HfRhAs (P-62m)

The starting structure is a calculated one from the Open Quantum Materials Database.

Method
Our DFT code relaxed the cell in r2SCAN, with our DFT code's soft PAW datasets, plane waves to 500 eV, Gaussian smearing of 0.1 eV. That geometry also served for the hybrid HSE06 (our DFT code). A copy was also relaxed with PBEsol (our DFT code) and the machine-learned potential PET-MAD-S 1.6.

Computing times, on virtual CPUs of a shared AMD EPYC server
Method | k-points | One run
r2SCAN (our DFT code) | 6×6×9 | 81 s on 1 CPU
r2SCAN (VASP) | 6×6×9 | not given
PBEsol (our DFT code) | 6×6×9 | 60 s on 1 CPU
MS1 (VASP) | 6×6×9 | not given
r2SCAN+D3(BJ)-ATM (our DFT code) | 6×6×9 | 44 s on 1 CPU
HSE06 (our DFT code) | 6×6×9 | 80 s on 8 CPUs
PET-MAD-S 1.6 | n/a | under 1 s on 1 CPU
One run is the wall time to compute the 9-atom cell from scratch, at fixed geometry with those k-points, plus any analysis of its bands, orbitals and charges, which differs between methods.

HSE06 tends to make a metal's bands too wide and its moments too large, so a GGA is often nearer to measurement. The density of states is a broadened average over interpolated bands, and can be 20% or more from the value at the Fermi level itself.

Structure
data_HfRhAs
_symmetry_space_group_name_H-M 'P-62m'
_symmetry_Int_Tables_number 189
_cell_length_a 6.667
_cell_length_b 6.667
_cell_length_c 3.808
_cell_angle_alpha 90
_cell_angle_beta 90
_cell_angle_gamma 120
loop_
_atom_site_label
_atom_site_fract_x
_atom_site_fract_y
_atom_site_fract_z
As1 0 0 0
As2 0.3333 0.6667 0.5
Rh1 0 0.2626 0.5
Hf1 0 0.5916 0

Stability
At 0 K, PBEsol finds no imaginary vibration at the zone centre.

Properties
Formation energy (eV/atom): r2SCAN gives −0.999, PBEsol gives −0.970, PET-MAD-S 1.6 gives −0.984
Volume per atom (Å³): r2SCAN gives 16.29, PBEsol gives 15.96, PET-MAD-S 1.6 gives 16.17
Bulk modulus (GPa): PBEsol gives 196, PET-MAD-S 1.6 gives 170
Density of states at E_F (states/eV per atom): r2SCAN gives 0.36, HSE06 gives 0.28, PBEsol gives 0.40
Shear modulus (GPa): PBEsol gives 70, PET-MAD-S 1.6 gives 72
Debye temperature from elasticity (K): PBEsol gives 317, PET-MAD-S 1.6 gives 320
Highest phonon at Γ (cm⁻¹): PBEsol gives 252, PET-MAD-S 1.6 gives 253

It has no band gap in r2SCAN, and the states at the Fermi level are mainly Rh d and Hf d. It has none in HSE06 either.